Relaxed structures: YSi2

Films of YSi2 with (110) faces were cut to different thicknesses. Each has the bulk's composition, and bare surfaces. The in-plane lattice was held at the bulk's, and all atoms relaxed.

The (110) surface of YSi2 (I41/amd), 5.5 Å film, relaxed in r2SCAN:
12
Lattice="5.6243 0 0 -2.8122 7.2764 0 0 0 17.1531" pbc="T T F"
Si 2.71 1.164 6.453
Si 0.102 6.112 6.453
Y 0 0 6.665
Si 4.297 2.418 7.714
Si -1.484 4.859 7.714
Y 1.406 3.638 7.809
Y 2.812 0 9.344
Si -0.078 1.221 9.439
Si 2.89 6.056 9.439
Y -1.406 3.638 10.488
Si 1.508 2.474 10.7
Si 1.304 4.802 10.7

The (110) surface of YSi2 (I41/amd), 5.5 Å film, relaxed in PBEsol:
12
Lattice="5.538 0 0 -2.769 7.3195 0 0 0 17.1531" pbc="T T F"
Si 2.632 1.162 6.509
Si 0.137 6.157 6.509
Y 0 0 6.728
Si 4.233 2.427 7.709
Si -1.464 4.893 7.709
Y 1.385 3.66 7.804
Y 2.769 0 9.349
Si -0.08 1.233 9.444
Si 2.849 6.087 9.444
Y -1.385 3.66 10.425
Si 1.522 2.497 10.644
Si 1.247 4.822 10.644

The (110) surface of YSi2 (I41/amd), 5.5 Å film, relaxed in r2SCAN+SOC:
12
Lattice="5.6236 0 0 -2.8118 7.2778 0 0 0 17.1531" pbc="T T F"
Si 2.71 1.164 6.454
Si 0.102 6.114 6.454
Y 0 0 6.666
Si 4.295 2.417 7.716
Si -1.483 4.86 7.716
Y 1.406 3.639 7.808
Y 2.812 0 9.345
Si -0.077 1.222 9.437
Si 2.889 6.056 9.437
Y -1.406 3.639 10.487
Si 1.508 2.475 10.699
Si 1.304 4.803 10.699

The (110) surface of YSi2 (I41/amd), 8.3 Å film, relaxed in r2SCAN:
18
Lattice="5.6243 0 0 -2.8122 7.2764 0 0 0 19.9219" pbc="T T F"
Si 2.714 1.167 6.397
Si 0.099 6.11 6.397
Y 0 0 6.649
Si 4.273 2.427 7.693
Si -1.461 4.849 7.693
Y 1.406 3.638 7.859
Y 2.812 0 9.3
Si -0.045 1.204 9.29
Si 2.857 6.072 9.29
Si 1.451 2.434 10.632
Y -1.406 3.638 10.622
Si 1.361 4.842 10.632
Y 0 0 12.063
Si 2.757 1.211 12.229
Si 0.055 6.065 12.229
Y 1.406 3.638 13.273
Si 4.317 2.471 13.525
Si -1.505 4.805 13.525

The (110) surface of YSi2 (I41/amd), 8.3 Å film, relaxed in PBEsol:
18
Lattice="5.538 0 0 -2.769 7.3195 0 0 0 19.9219" pbc="T T F"
Si 2.643 1.17 6.46
Si 0.126 6.149 6.46
Y 0 0 6.701
Si 4.206 2.445 7.706
Si -1.437 4.874 7.706
Y 1.385 3.66 7.885
Y 2.769 0 9.323
Si -0.051 1.207 9.305
Si 2.82 6.113 9.305
Si 1.436 2.453 10.617
Y -1.385 3.66 10.599
Si 1.333 4.867 10.617
Y 0 0 12.037
Si 2.716 1.215 12.216
Si 0.053 6.105 12.216
Y 1.385 3.66 13.221
Si 4.279 2.489 13.461
Si -1.51 4.83 13.461

The (110) surface of YSi2 (I41/amd), 8.3 Å film, relaxed in r2SCAN+SOC:
18
Lattice="5.6236 0 0 -2.8118 7.2778 0 0 0 19.9219" pbc="T T F"
Si 2.713 1.167 6.398
Si 0.099 6.111 6.398
Y 0 0 6.649
Si 4.273 2.428 7.692
Si -1.461 4.85 7.692
Y 1.406 3.639 7.859
Y 2.812 0 9.3
Si -0.045 1.204 9.29
Si 2.857 6.073 9.29
Si 1.451 2.435 10.631
Y -1.406 3.639 10.622
Si 1.361 4.843 10.631
Y 0 0 12.063
Si 2.757 1.211 12.23
Si 0.055 6.067 12.23
Y 1.406 3.639 13.273
Si 4.317 2.472 13.524
Si -1.505 4.806 13.524

The (110) surface of YSi2 (I41/amd), 11.1 Å film, relaxed in r2SCAN:
24
Lattice="5.6243 0 0 -2.8122 7.2764 0 0 0 22.6906" pbc="T T F"
Si 2.717 1.175 6.366
Si 0.095 6.102 6.366
Y 0 0 6.614
Si 4.266 2.429 7.673
Si -1.454 4.847 7.673
Y 1.406 3.638 7.86
Y 2.812 0 9.279
Si -0.048 1.206 9.253
Si 2.861 6.07 9.253
Si 1.421 2.445 10.619
Y -1.406 3.638 10.635
Si 1.391 4.831 10.619
Y 0 0 12.056
Si 2.797 1.193 12.072
Si 0.015 6.083 12.072
Si 4.267 2.432 13.438
Y 1.406 3.638 13.412
Si -1.455 4.844 13.438
Y 2.812 0 14.831
Si -0.048 1.209 15.018
Si 2.86 6.067 15.018
Y -1.406 3.638 16.077
Si 1.501 2.464 16.325
Si 1.311 4.813 16.325

The (110) surface of YSi2 (I41/amd), 11.1 Å film, relaxed in PBEsol:
24
Lattice="5.538 0 0 -2.769 7.3195 0 0 0 22.6906" pbc="T T F"
Si 2.644 1.177 6.452
Si 0.125 6.143 6.452
Y 0 0 6.685
Si 4.2 2.447 7.709
Si -1.431 4.872 7.709
Y 1.385 3.66 7.909
Y 2.769 0 9.318
Si -0.055 1.206 9.289
Si 2.824 6.114 9.289
Si 1.402 2.466 10.625
Y -1.385 3.66 10.631
Si 1.367 4.853 10.625
Y 0 0 12.06
Si 2.752 1.194 12.066
Si 0.017 6.126 12.066
Si 4.208 2.454 13.401
Y 1.385 3.66 13.373
Si -1.439 4.865 13.401
Y 2.769 0 14.782
Si -0.047 1.213 14.982
Si 2.816 6.107 14.982
Y -1.385 3.66 16.006
Si 1.51 2.483 16.238
Si 1.259 4.836 16.238

The (110) surface of YSi2 (I41/amd), 11.1 Å film, relaxed in r2SCAN+SOC:
24
Lattice="5.6236 0 0 -2.8118 7.2778 0 0 0 22.6906" pbc="T T F"
Si 2.717 1.175 6.366
Si 0.095 6.103 6.366
Y 0 0 6.614
Si 4.265 2.43 7.673
Si -1.454 4.848 7.673
Y 1.406 3.639 7.86
Y 2.812 0 9.279
Si -0.048 1.206 9.253
Si 2.86 6.072 9.253
Si 1.421 2.446 10.618
Y -1.406 3.639 10.635
Si 1.39 4.832 10.618
Y 0 0 12.056
Si 2.796 1.193 12.072
Si 0.016 6.085 12.072
Si 4.266 2.433 13.437
Y 1.406 3.639 13.412
Si -1.454 4.845 13.437
Y 2.812 0 14.831
Si -0.048 1.209 15.018
Si 2.86 6.069 15.018
Y -1.406 3.639 16.076
Si 1.501 2.464 16.324
Si 1.311 4.813 16.324

The (110) surface of YSi2 (I41/amd), 13.8 Å film, relaxed in r2SCAN:
30
Lattice="5.6243 0 0 -2.8122 7.2764 0 0 0 25.4594" pbc="T T F"
Si 2.722 1.172 6.34
Si 0.09 6.105 6.34
Y 0 0 6.596
Si 4.263 2.429 7.669
Si -1.451 4.848 7.669
Y 1.406 3.638 7.839
Si -0.043 1.205 9.237
Si 2.856 6.071 9.237
Y 2.812 0 9.254
Si 1.411 2.446 10.603
Y -1.406 3.638 10.63
Si 1.401 4.83 10.603
Y 0 0 12.047
Si 2.806 1.197 12.03
Si 0.006 6.079 12.03
Si 4.225 2.441 13.429
Y 1.406 3.638 13.412
Si -1.412 4.835 13.429
Y 2.812 0 14.829
Si -0.005 1.192 14.856
Si 2.817 6.085 14.856
Si 1.45 2.433 16.222
Y -1.406 3.638 16.205
Si 1.363 4.843 16.222
Y 0 0 17.621
Si 2.767 1.21 17.79
Si 0.045 6.067 17.79
Y 1.406 3.638 18.863
Si 4.308 2.467 19.119
Si -1.496 4.81 19.119

The (110) surface of YSi2 (I41/amd), 13.8 Å film, relaxed in PBEsol:
30
Lattice="5.538 0 0 -2.769 7.3195 0 0 0 25.4594" pbc="T T F"
Si 2.652 1.175 6.448
Si 0.117 6.145 6.448
Y 0 0 6.691
Si 4.195 2.449 7.728
Si -1.426 4.871 7.728
Y 1.385 3.66 7.914
Y 2.769 0 9.314
Si -0.049 1.204 9.294
Si 2.818 6.115 9.294
Si 1.392 2.469 10.634
Si 1.378 4.85 10.634
Y -1.385 3.66 10.65
Si 2.758 1.194 12.048
Si 0.011 6.125 12.048
Y 0 0 12.065
Si 4.164 2.465 13.412
Y 1.385 3.66 13.394
Si -1.395 4.854 13.412
Y 2.769 0 14.809
Si -0.007 1.191 14.825
Si 2.776 6.129 14.825
Y -1.385 3.66 16.146
Si 1.434 2.455 16.165
Si 1.335 4.864 16.165
Y 0 0 17.545
Si 2.727 1.211 17.731
Si 0.042 6.109 17.731
Y 1.385 3.66 18.768
Si 4.27 2.485 19.011
Si -1.501 4.835 19.011

The (110) surface of YSi2 (I41/amd), 13.8 Å film, relaxed in r2SCAN+SOC:
30
Lattice="5.6236 0 0 -2.8118 7.2778 0 0 0 25.4594" pbc="T T F"
Si 2.722 1.172 6.34
Si 0.09 6.106 6.34
Y 0 0 6.597
Si 4.263 2.43 7.668
Si -1.451 4.848 7.668
Y 1.406 3.639 7.838
Si -0.043 1.205 9.237
Si 2.855 6.072 9.237
Y 2.812 0 9.254
Si 1.412 2.447 10.603
Y -1.406 3.639 10.63
Si 1.4 4.831 10.603
Y 0 0 12.048
Si 2.805 1.197 12.031
Si 0.007 6.081 12.031
Si 4.224 2.442 13.428
Y 1.406 3.639 13.412
Si -1.413 4.836 13.428
Y 2.812 0 14.829
Si -0.006 1.192 14.857
Si 2.818 6.086 14.857
Si 1.449 2.433 16.222
Y -1.406 3.639 16.205
Si 1.363 4.844 16.222
Y 0 0 17.622
Si 2.767 1.209 17.791
Si 0.045 6.068 17.791
Y 1.406 3.639 18.863
Si 4.307 2.467 19.119
Si -1.496 4.811 19.119
